Relaxed structures: Pt4GeSi

In Pt4GeSi, one Si atom in 4 was replaced by Ga or In. All runs used one cell of 24 atoms, in which the atoms and the lattice relaxed.

Ga substituting for Si in Pt4GeSi (C2/m), 1 in 4, relaxed in PBE (VASP):
{"group": "C2/m", "cell": {"a": 14.663, "b": 8.026, "c": 8.068, "beta": 123.27}, "sites": [["Ga", "2a", 0, 0, 0], ["Ge", "2c", 0, 0, 0.5], ["Ge", "2d", 0, 0.5, 0.5], ["Ge", "4f", 0.25, 0.25, 0.5], ["Pt", "4i", 0.1195, 0.5, 0.3655], ["Pt", "4i", 0.1252, 0, 0.3757], ["Pt", "4i", 0.1274, 0.5, 0.8801], ["Pt", "4i", 0.1328, 0, 0.883], ["Pt", "8j", 0.1251, 0.2546, 0.1206], ["Pt", "8j", 0.1288, 0.251, 0.634], ["Si", "2b", 0, 0.5, 0], ["Si", "4e", 0.25, 0.25, 0]]}

In substituting for Si in Pt4GeSi (C2/m), 1 in 4, relaxed in PBE (VASP):
{"group": "C2/m", "cell": {"a": 14.947, "b": 8.05, "c": 8.002, "beta": 122.34}, "sites": [["Ge", "2c", 0, 0, 0.5], ["Ge", "2d", 0, 0.5, 0.5], ["Ge", "4f", 0.25, 0.25, 0.5], ["In", "2a", 0, 0, 0], ["Pt", "4i", 0.1181, 0.5, 0.3652], ["Pt", "4i", 0.1249, 0.5, 0.8759], ["Pt", "4i", 0.1341, 0, 0.3934], ["Pt", "4i", 0.1415, 0, 0.8862], ["Pt", "8j", 0.1268, 0.252, 0.6318], ["Pt", "8j", 0.1321, 0.2607, 0.1273], ["Si", "2b", 0, 0.5, 0], ["Si", "4e", 0.25, 0.25, 0]]}
